Relaxed structures: AuSn4

Biaxial strain was applied to AuSn4 in the (001) plane. Positive strain is tensile. The atoms and the rest of the lattice relaxed, so that the only stress is the imposed one.

AuSn4 (Ccce), -1% biaxial strain in the (001) plane, relaxed in r2SCAN (VASP):
{"group": "Ccce", "origin": 2, "cell": {"a": 6.428, "b": 11.917, "c": 6.587}, "sites": [["Au", "4b", 0, 0.25, 0.75], ["Sn", "16i", 0.1646, 0.1185, 0.0831]]}

AuSn4 (Ccce), -1% biaxial strain in the (001) plane, relaxed in PBEsol (VASP):
{"group": "Ccce", "origin": 2, "cell": {"a": 6.423, "b": 11.655, "c": 6.583}, "sites": [["Au", "4b", 0, 0.25, 0.75], ["Sn", "16i", 0.1608, 0.1194, 0.0823]]}

AuSn4 (Ccce), +2% biaxial strain in the (001) plane, relaxed in r2SCAN (VASP):
{"group": "Ccce", "origin": 2, "cell": {"a": 6.623, "b": 12.278, "c": 6.411}, "sites": [["Au", "4b", 0, 0.25, 0.75], ["Sn", "16i", 0.1713, 0.1185, 0.0848]]}

AuSn4 (Ccce), +2% biaxial strain in the (001) plane, relaxed in PBEsol (VASP):
{"group": "Ccce", "origin": 2, "cell": {"a": 6.618, "b": 12.008, "c": 6.387}, "sites": [["Au", "4b", 0, 0.25, 0.75], ["Sn", "16i", 0.1678, 0.1193, 0.0839]]}

AuSn4 (Ccce), +2% biaxial strain in the (001) plane, other dimensions held, relaxed in r2SCAN (VASP):
{"group": "Ccce", "origin": 2, "cell": {"a": 6.623, "b": 12.278, "c": 6.534}, "sites": [["Au", "4b", 0, 0.25, 0.75], ["Sn", "16i", 0.1704, 0.1195, 0.0845]]}

AuSn4 (Ccce), +2% biaxial strain in the (001) plane, other dimensions held, relaxed in PBEsol (VASP):
{"group": "Ccce", "origin": 2, "cell": {"a": 6.618, "b": 12.008, "c": 6.52}, "sites": [["Au", "4b", 0, 0.25, 0.75], ["Sn", "16i", 0.1665, 0.1205, 0.0833]]}
